Relaxed structures: TiS2

In a sheet of TiS2, one S atom in 24 was replaced by Cl, Te or Bi. All runs used one cell of 36 atoms, in which the atoms and the in-plane lattice relaxed.

A sheet of TiS2, relaxed in r2SCAN:
36
Lattice="0 11.8642 0 -10.2747 -5.9321 0 0 0 15.8473" pbc="T T F"
S -8.562 -4.943 6.521
S -6.85 -1.977 6.521
S -3.425 -1.977 6.521
S -8.562 0.989 6.521
S -5.137 0.989 6.521
S -1.712 0.989 6.521
S -6.85 3.955 6.521
S -3.425 3.955 6.521
S 0 3.955 6.521
S -5.137 6.921 6.521
S -1.712 6.921 6.521
S 0 9.887 6.521
Ti -6.85 -3.955 7.922
Ti -8.562 -0.989 7.922
Ti -5.137 -0.989 7.922
Ti -1.712 -0.989 7.922
Ti -6.85 1.977 7.922
Ti -3.425 1.977 7.922
Ti 0 1.977 7.922
Ti -8.562 4.943 7.922
Ti -5.137 4.943 7.922
Ti -1.712 4.943 7.922
Ti -3.425 7.909 7.922
Ti 0 7.909 7.922
S -8.562 -2.966 9.323
S -5.137 -2.966 9.323
S -6.85 0 9.323
S -3.425 0 9.323
S 0 0 9.323
S -8.562 2.966 9.323
S -5.137 2.966 9.323
S -1.712 2.966 9.323
S -6.85 5.932 9.323
S -3.425 5.932 9.323
S 0 5.932 9.323
S -1.712 8.898 9.323

A sheet of TiS2, relaxed in r2SCAN+SOC:
36
Lattice="0 11.8644 0 -10.2748 -5.9322 0 0 0 15.8473" pbc="T T F"
S -8.562 -4.943 6.521
S -6.85 -1.977 6.521
S -3.425 -1.977 6.521
S -8.562 0.989 6.521
S -5.137 0.989 6.521
S -1.712 0.989 6.521
S -6.85 3.955 6.521
S -3.425 3.955 6.521
S 0 3.955 6.521
S -5.137 6.921 6.521
S -1.712 6.921 6.521
S 0 9.887 6.521
Ti -6.85 -3.955 7.922
Ti -8.562 -0.989 7.922
Ti -5.137 -0.989 7.922
Ti -1.712 -0.989 7.922
Ti -6.85 1.977 7.922
Ti -3.425 1.977 7.922
Ti 0 1.977 7.922
Ti -8.562 4.943 7.922
Ti -5.137 4.943 7.922
Ti -1.712 4.943 7.922
Ti -3.425 7.91 7.922
Ti 0 7.91 7.922
S -8.562 -2.966 9.323
S -5.137 -2.966 9.323
S -6.85 0 9.323
S -3.425 0 9.323
S 0 0 9.323
S -8.562 2.966 9.323
S -5.137 2.966 9.323
S -1.712 2.966 9.323
S -6.85 5.932 9.323
S -3.425 5.932 9.323
S 0 5.932 9.323
S -1.712 8.898 9.323

A sheet of TiS2, relaxed in HSEsol:
36
Lattice="0 11.6877 0 -10.1218 -5.8438 0 0 0 15.8473" pbc="T T F"
S -8.435 -4.87 6.526
S -6.748 -1.948 6.526
S -3.374 -1.948 6.526
S -8.435 0.974 6.526
S -5.061 0.974 6.526
S -1.687 0.974 6.526
S -6.748 3.896 6.526
S -3.374 3.896 6.526
S 0 3.896 6.526
S -5.061 6.818 6.526
S -1.687 6.818 6.526
S 0 9.74 6.526
Ti -6.748 -3.896 7.922
Ti -8.435 -0.974 7.922
Ti -5.061 -0.974 7.922
Ti -1.687 -0.974 7.922
Ti -6.748 1.948 7.922
Ti -3.374 1.948 7.922
Ti 0 1.948 7.922
Ti -8.435 4.87 7.922
Ti -5.061 4.87 7.922
Ti -1.687 4.87 7.922
Ti -3.374 7.792 7.922
Ti 0 7.792 7.922
S -8.435 -2.922 9.319
S -5.061 -2.922 9.319
S -6.748 0 9.319
S -3.374 0 9.319
S 0 0 9.319
S -8.435 2.922 9.319
S -5.061 2.922 9.319
S -1.687 2.922 9.319
S -6.748 5.844 9.319
S -3.374 5.844 9.319
S 0 5.844 9.319
S -1.687 8.766 9.319

A sheet of TiS2, relaxed in HSE06:
36
Lattice="0 11.8088 0 -10.2267 -5.9044 0 0 0 15.8473" pbc="T T F"
S -8.522 -4.92 6.525
S -6.818 -1.968 6.525
S -3.409 -1.968 6.525
S -8.522 0.984 6.525
S -5.113 0.984 6.525
S -1.704 0.984 6.525
S -6.818 3.936 6.525
S -3.409 3.936 6.525
S 0 3.936 6.525
S -5.113 6.888 6.525
S -1.704 6.888 6.525
S 0 9.841 6.525
Ti -6.818 -3.936 7.922
Ti -8.522 -0.984 7.922
Ti -5.113 -0.984 7.922
Ti -1.704 -0.984 7.922
Ti -6.818 1.968 7.922
Ti -3.409 1.968 7.922
Ti 0 1.968 7.922
Ti -8.522 4.92 7.922
Ti -5.113 4.92 7.922
Ti -1.704 4.92 7.922
Ti -3.409 7.873 7.922
Ti 0 7.873 7.922
S -8.522 -2.952 9.32
S -5.113 -2.952 9.32
S -6.818 0 9.32
S -3.409 0 9.32
S 0 0 9.32
S -8.522 2.952 9.32
S -5.113 2.952 9.32
S -1.704 2.952 9.32
S -6.818 5.904 9.32
S -3.409 5.904 9.32
S 0 5.904 9.32
S -1.704 8.857 9.32

Cl substituting for S in a sheet of TiS2, 1 in 24, relaxed in r2SCAN:
36
Lattice="0 11.8651 0 -10.2755 -5.9326 0 0 0 15.8473" pbc="T T F"
S -8.581 -4.954 6.539
S -6.853 -1.972 6.523
S -3.453 -1.993 6.494
S -8.557 0.988 6.523
S -5.141 0.984 6.523
S -1.695 0.978 6.539
S -6.823 3.939 6.494
S -3.423 3.96 6.523
S 0 3.987 6.494
S -5.135 6.917 6.523
S -1.718 6.921 6.523
S 0 9.908 6.539
Ti -6.88 -3.972 7.913
Ti -1.838 -1.061 7.862
Ti -5.185 -1.01 7.941
Ti -8.557 -0.937 7.941
Ti -6.808 1.947 7.941
Ti -3.396 1.961 7.913
Ti 0 2.122 7.862
Ti -8.438 4.872 7.862
Ti -5.09 4.923 7.941
Ti -1.718 4.995 7.941
Ti -3.467 7.879 7.941
Ti 0 7.944 7.913
S -8.583 -2.959 9.318
S -5.159 -2.979 9.338
S -3.421 -0.021 9.318
Cl 0 0 9.346
S -8.547 2.981 9.318
S -5.116 2.954 9.338
S -1.692 2.973 9.318
S -6.855 5.911 9.318
S 0 5.958 9.338
S -1.729 8.913 9.318
S -6.85 0 9.363
S -3.425 5.933 9.363

Cl substituting for S in a sheet of TiS2, 1 in 24, relaxed in PBEsol:
36
Lattice="0 11.6439 0 -10.0839 -5.8219 0 0 0 15.8473" pbc="T T F"
S -8.422 -4.862 6.521
S -3.391 -1.958 6.483
S -6.727 -1.936 6.507
S -8.397 0.972 6.507
S -5.044 0.964 6.507
S -1.662 0.96 6.521
S -6.692 3.864 6.483
S -3.357 3.886 6.507
S 0 3.916 6.483
S -5.04 6.786 6.507
S -1.687 6.794 6.507
S 0 9.725 6.521
Ti -6.746 -3.895 7.914
Ti -5.083 -0.988 7.939
Ti -1.792 -1.035 7.866
Ti -8.398 -0.925 7.939
Ti -6.686 1.914 7.939
Ti -3.338 1.927 7.914
Ti 0 2.07 7.866
Ti -8.292 4.787 7.866
Ti -5 4.834 7.939
Ti -1.686 4.897 7.939
Ti -3.398 7.736 7.939
Ti 0 7.789 7.914
S -8.422 -2.903 9.334
S -3.359 -0.02 9.334
Cl 0 0 9.349
S -8.387 2.923 9.334
S -1.662 2.919 9.334
S -6.725 5.802 9.334
S -1.697 8.745 9.334
S -5.065 -2.924 9.353
S -6.723 0 9.376
S -5.019 2.898 9.353
S -3.361 5.822 9.376
S 0 5.848 9.353

Cl substituting for S in a sheet of TiS2, 1 in 24, relaxed in r2SCAN+SOC:
36
Lattice="0 11.8704 0 -10.28 -5.9352 0 0 0 15.8473" pbc="T T F"
S -8.584 -4.956 6.539
S -6.855 -1.973 6.524
S -3.454 -1.994 6.495
S -8.561 0.988 6.524
S -5.144 0.985 6.524
S -1.696 0.979 6.539
S -6.826 3.941 6.495
S -3.425 3.962 6.524
S 0 3.988 6.495
S -5.136 6.92 6.524
S -1.719 6.923 6.524
S 0 9.912 6.539
Ti -6.877 -3.971 7.913
Ti -1.837 -1.06 7.859
Ti -5.184 -1.006 7.942
Ti -8.559 -0.943 7.942
Ti -6.817 1.948 7.942
Ti -3.403 1.965 7.913
Ti 0 2.121 7.859
Ti -8.443 4.875 7.859
Ti -5.096 4.93 7.942
Ti -1.721 4.992 7.942
Ti -3.463 7.883 7.942
Ti 0 7.941 7.913
S -8.587 -2.962 9.317
S -5.161 -2.979 9.337
S -3.422 -0.021 9.317
Cl 0 0 9.344
S -8.551 2.982 9.317
S -5.119 2.956 9.337
S -1.693 2.974 9.317
S -6.858 5.914 9.317
S 0 5.959 9.337
S -1.729 8.918 9.317
S -6.853 0 9.363
S -3.427 5.935 9.363

Cl substituting for S in a sheet of TiS2, 1 in 24, relaxed in HSE06:
36
Lattice="0 11.8052 0 -10.2236 -5.9026 0 0 0 15.8473" pbc="T T F"
S -8.537 -4.929 6.544
S -6.817 -1.962 6.526
S -3.433 -1.982 6.497
S -8.515 0.982 6.526
S -5.116 0.98 6.526
S -1.687 0.974 6.544
S -6.791 3.921 6.497
S -3.407 3.94 6.526
S 0 3.964 6.497
S -5.108 6.883 6.526
S -1.709 6.885 6.526
S 0 9.857 6.544
Ti -6.839 -3.949 7.914
Ti -1.828 -1.055 7.864
Ti -5.157 -1.001 7.939
Ti -8.512 -0.936 7.939
Ti -6.779 1.937 7.939
Ti -3.385 1.954 7.914
Ti 0 2.11 7.864
Ti -8.396 4.847 7.864
Ti -5.067 4.902 7.939
Ti -1.712 4.966 7.939
Ti -3.445 7.84 7.939
Ti 0 7.897 7.914
S -5.133 -2.964 9.333
S -8.54 -2.944 9.315
S -3.404 -0.021 9.315
Cl 0 0 9.343
S -5.091 2.939 9.333
S -8.503 2.965 9.315
S -1.684 2.959 9.315
S -6.82 5.881 9.315
S 0 5.927 9.333
S -1.721 8.868 9.315
S -6.816 0 9.359
S -3.408 5.903 9.359

Te substituting for S in a sheet of TiS2, 1 in 24, relaxed in r2SCAN:
36
Lattice="0 11.9121 0 -10.3161 -5.956 0 0 0 15.8473" pbc="T T F"
S -8.616 -4.974 6.549
S -6.88 -1.985 6.506
S -3.462 -1.999 6.511
S -8.596 0.995 6.506
S -5.157 0.99 6.506
S -1.7 0.982 6.549
S -6.854 3.957 6.511
S -3.436 3.971 6.506
S 0 3.997 6.511
S -5.16 6.946 6.506
S -1.721 6.951 6.506
S 0 9.949 6.549
Ti -6.85 -3.955 7.921
Ti -8.583 -1 7.909
Ti -5.158 -0.976 7.909
Ti -1.769 -1.021 7.871
Ti -6.891 1.977 7.909
Ti -3.466 2.001 7.921
Ti 0 2.043 7.871
Ti -8.547 4.935 7.871
Ti -5.158 4.98 7.909
Ti -1.734 4.956 7.909
Ti -3.425 7.933 7.909
Ti 0 7.909 7.921
S -8.577 -2.961 9.305
S -5.155 -2.976 9.305
S -6.877 0 9.312
S -3.463 0.008 9.305
S -8.592 2.953 9.305
S -5.161 2.98 9.305
S -1.739 2.995 9.305
S -6.853 5.965 9.305
S -3.439 5.956 9.312
S 0 5.952 9.305
S -1.724 8.909 9.305
Te 0 0 9.777

Te substituting for S in a sheet of TiS2, 1 in 24, relaxed in PBEsol:
36
Lattice="0 11.6465 0 -10.0861 -5.8232 0 0 0 15.8473" pbc="T T F"
S -8.416 -4.859 6.512
S -3.389 -1.957 6.485
S -6.725 -1.937 6.491
S -8.402 0.969 6.491
S -5.046 0.968 6.491
S -1.67 0.964 6.512
S -6.697 3.866 6.485
S -3.362 3.886 6.491
S 0 3.914 6.485
S -5.04 6.792 6.491
S -1.684 6.792 6.491
S 0 9.718 6.512
Ti -6.706 -3.871 7.919
Ti -8.395 -0.97 7.916
Ti -5.048 -0.962 7.916
Ti -1.735 -1.001 7.856
Ti -6.729 1.932 7.916
Ti -3.381 1.952 7.919
Ti 0 2.003 7.856
Ti -8.352 4.822 7.856
Ti -5.038 4.861 7.916
Ti -1.691 4.853 7.916
Ti 0 7.743 7.919
Ti -3.357 7.755 7.916
S -8.395 -2.909 9.328
S -5.042 -2.911 9.334
S -6.724 0 9.347
S -3.37 0.008 9.328
S -8.408 2.901 9.328
S -5.044 2.912 9.334
S -1.691 2.914 9.328
S -6.717 5.831 9.328
S -3.362 5.823 9.347
S 0 5.822 9.334
S -1.678 8.724 9.328
Te 0 0 9.773

Te substituting for S in a sheet of TiS2, 1 in 24, relaxed in r2SCAN+SOC:
36
Lattice="0 11.9114 0 -10.3155 -5.9557 0 0 0 15.8473" pbc="T T F"
S -8.615 -4.974 6.549
S -6.88 -1.985 6.506
S -3.462 -1.999 6.51
S -8.595 0.995 6.506
S -5.157 0.99 6.506
S -1.701 0.982 6.549
S -6.853 3.957 6.51
S -3.436 3.971 6.506
S 0 3.998 6.51
S -5.159 6.946 6.506
S -1.721 6.95 6.506
S 0 9.948 6.549
Ti -6.85 -3.955 7.921
Ti -8.582 -1 7.91
Ti -5.159 -0.977 7.91
Ti -1.77 -1.022 7.869
Ti -6.891 1.976 7.91
Ti -3.466 2.001 7.921
Ti 0 2.044 7.869
Ti -8.545 4.934 7.869
Ti -5.157 4.979 7.91
Ti -1.734 4.956 7.91
Ti -3.425 7.932 7.91
Ti 0 7.909 7.921
S -8.577 -2.962 9.305
S -5.155 -2.976 9.306
S -6.877 0 9.313
S -3.462 0.008 9.305
S -8.592 2.953 9.305
S -5.161 2.98 9.306
S -1.738 2.994 9.305
S -6.854 5.964 9.305
S -3.439 5.956 9.313
S 0 5.952 9.306
S -1.724 8.909 9.305
Te 0 0 9.778

Te substituting for S in a sheet of TiS2, 1 in 24, relaxed in HSEsol:
36
Lattice="0 11.7341 0 -10.162 -5.867 0 0 0 15.8473" pbc="T T F"
S -6.778 -1.957 6.51
S -3.409 -1.968 6.516
S -8.468 0.982 6.51
S -5.078 0.975 6.51
S -6.753 3.899 6.516
S -3.384 3.91 6.51
S 0 3.936 6.516
S -5.084 6.842 6.51
S -1.694 6.849 6.51
S -8.488 -4.901 6.556
S -1.674 0.966 6.556
S 0 9.801 6.556
Ti -6.752 -3.898 7.915
Ti -8.457 -0.983 7.908
Ti -5.082 -0.966 7.908
Ti -1.741 -1.005 7.887
Ti -6.784 1.949 7.908
Ti -3.41 1.969 7.915
Ti 0 2.01 7.887
Ti -8.421 4.862 7.887
Ti -5.08 4.901 7.908
Ti -1.705 4.884 7.908
Ti -3.378 7.816 7.908
Ti 0 7.797 7.915
S -8.447 -2.914 9.301
S -5.078 -2.932 9.299
S -6.775 0 9.303
S -3.415 0.009 9.301
S -8.462 2.905 9.301
S -5.084 2.935 9.299
S -1.715 2.953 9.301
S -6.747 5.876 9.301
S -3.387 5.867 9.303
S 0 5.864 9.299
S -1.7 8.772 9.301
Te 0 0 9.762

Te substituting for S in a sheet of TiS2, 1 in 24, relaxed in HSE06:
36
Lattice="0 11.8588 0 -10.27 -5.9294 0 0 0 15.8473" pbc="T T F"
S -6.851 -1.979 6.508
S -3.445 -1.989 6.514
S -8.558 0.993 6.508
S -5.131 0.986 6.508
S -6.825 3.941 6.514
S -3.419 3.951 6.508
S 0 3.977 6.514
S -5.139 6.915 6.508
S -1.712 6.923 6.508
S -8.579 -4.953 6.559
S -1.691 0.976 6.559
S 0 9.907 6.559
Ti -6.823 -3.939 7.915
Ti -8.547 -0.994 7.906
Ti -5.136 -0.976 7.906
Ti -1.76 -1.016 7.888
Ti -6.857 1.969 7.906
Ti -3.447 1.99 7.915
Ti 0 2.032 7.888
Ti -8.51 4.913 7.888
Ti -1.723 4.936 7.906
Ti -5.134 4.954 7.906
Ti -3.413 7.899 7.906
Ti 0 7.879 7.915
S -5.132 -2.963 9.299
S -8.536 -2.942 9.302
S -6.847 0 9.301
S -3.454 0.008 9.302
S -8.55 2.934 9.302
S -5.138 2.966 9.299
S -1.734 2.988 9.302
S -6.816 5.937 9.302
S -3.423 5.929 9.301
S 0 5.926 9.299
S -1.72 8.863 9.302
Te 0 0 9.772

Bi substituting for S in a sheet of TiS2, 1 in 24, relaxed in r2SCAN (doubtful: the cells may differ in a second way, such as a distortion that only some of them made, so their differences needn't come from the stated change):
36
Lattice="0 11.843 0 -10.2356 -5.9215 0 0 0 15.8473" pbc="T T F"
S -3.525 -2.031 6.425
S -6.722 3.891 6.425
S -0.005 4.098 6.435
S -0.005 9.863 6.417
S -8.573 -4.899 6.487
S -6.824 -1.931 6.547
S -8.494 1.004 6.524
S -5.09 0.994 6.535
S -1.673 1.022 6.487
S -3.423 3.99 6.547
S -5.157 6.916 6.535
S -1.752 6.926 6.524
Ti -1.853 -1.046 7.62
Ti -8.393 4.876 7.62
Ti -0.005 2.267 7.705
Ti -0.005 7.841 7.838
Ti -6.882 -3.924 7.95
Ti -6.694 1.962 7.916
Ti -3.364 1.998 7.95
Ti -3.552 7.884 7.916
Ti -5.159 -0.986 7.978
Ti -8.476 -0.888 7.98
Ti -5.087 4.935 7.978
Ti -1.77 5.034 7.98
S -8.621 -2.973 9.315
S -3.264 -0.019 9.294
S -1.625 2.949 9.315
S -8.599 3.072 9.322
S -6.982 5.902 9.294
S -0.005 5.997 9.346
S -1.647 8.994 9.322
S -5.157 -2.968 9.375
S -6.804 0.036 9.408
S -5.089 2.954 9.375
S -3.442 5.958 9.408
Bi -0.005 10.968 10.059

Bi substituting for S in a sheet of TiS2, 1 in 24, relaxed in PBEsol (doubtful: the cells may differ in a second way, such as a distortion that only some of them made, so their differences needn't come from the stated change):
36
Lattice="0 11.5705 0 -10.0009 -5.7852 0 0 0 15.8473" pbc="T T F"
S -8.352 -4.773 6.423
S -3.473 -1.998 6.4
S -1.659 1.013 6.423
S -6.538 3.787 6.4
S -0.005 3.992 6.449
S -0.005 9.615 6.362
S -6.667 -1.879 6.539
S -8.293 0.954 6.515
S -4.996 0.964 6.535
S -3.345 3.906 6.539
S -5.016 6.749 6.535
S -1.718 6.739 6.515
Ti -1.815 -1.019 7.577
Ti -8.196 4.766 7.577
Ti -0.005 2.15 7.719
Ti -0.005 7.671 7.838
Ti -6.707 -3.834 7.933
Ti -3.304 1.952 7.933
Ti -5.045 -0.966 8.001
Ti -8.308 -0.89 8.009
Ti -6.582 1.917 7.952
Ti -4.966 4.819 8.001
Ti -1.704 4.895 8.009
Ti -3.429 7.702 7.952
S -8.427 -2.945 9.346
S -3.154 -0.024 9.311
S -1.585 2.84 9.346
S -8.416 3.034 9.315
S -6.857 5.762 9.311
S -1.595 8.819 9.315
S -5.04 -2.903 9.406
S -4.971 2.882 9.406
S -0.005 5.865 9.394
S -6.653 0.034 9.454
S -3.359 5.819 9.454
Bi -0.005 10.934 9.956
